Computed properties of Ti12BCSi4 (P-62m)

This crystal was derived from Ni6BSi2 (P-62m) by replacing Ni by Ti, then replacing 50% of the B by C in an ordered pattern.

Structure relaxed by PBE in the program GPAW. Also run on that structure: LAK (VASP). Relaxed separately: the machine-learned potential PET-OMat-S.

Computing times, on virtual CPUs of a shared server
Method | k-points | One run
PBE (GPAW) | 5×6×6 | 4.4 min on 6 CPUs
LAK (VASP) | 5×6×6 | not given
PET-OMat-S | n/a | under 1 s on 1 CPU
One run is the wall time to compute the 18-atom cell from scratch, at fixed geometry with those k-points, plus any analysis of its bands, orbitals and charges, which differs between methods.

The density of states is a broadened average over interpolated bands, and can be 20% or more from the value at the Fermi level itself. The formation energy's elemental references include diamond-cubic C.

The crystal is hexagonal (P-62m). Its primitive cell in extended XYZ format, in Å:
18
Lattice="0 0 6.5782 6.7601 0 0 -3.38 5.8544 0" pbc="T T T"
C 0 0 1.645
B 0 0 4.934
Si 0 3.903 6.567
Si 0 3.903 3.301
Si 3.38 1.951 6.567
Si 3.38 1.951 3.301
Ti 2.578 4.466 0.034
Ti 2.578 4.466 3.255
Ti -0.802 1.389 0.034
Ti -0.802 1.389 3.255
Ti 1.353 2.344 1.645
Ti 1.343 2.325 4.934
Ti -2.027 3.511 1.645
Ti -2.037 3.529 4.934
Ti 1.604 0 0.034
Ti 1.604 0 3.255
Ti 4.054 0 1.645
Ti 4.075 0 4.934

Method | Formation energy (eV/atom) | Volume per atom (Å³) | Bulk modulus (GPa) | Density of states within 0.4 eV of E_F (states/eV per atom)
PBE | −0.662 | 14.46 | n/a | 0.62
PET-OMat-S | −0.634 | 14.49 | 148 | n/a
LAK | n/a | n/a | n/a | 0.49

It has no band gap in PBE, and the states at the Fermi level are mainly Ti d.

At 0 K, PET-OMat-S finds no imaginary vibration at the zone centre. Its PBE energy of mixing from Ti6BSi2 and Ti6CSi2 in the P-62m structure is −3 meV/atom.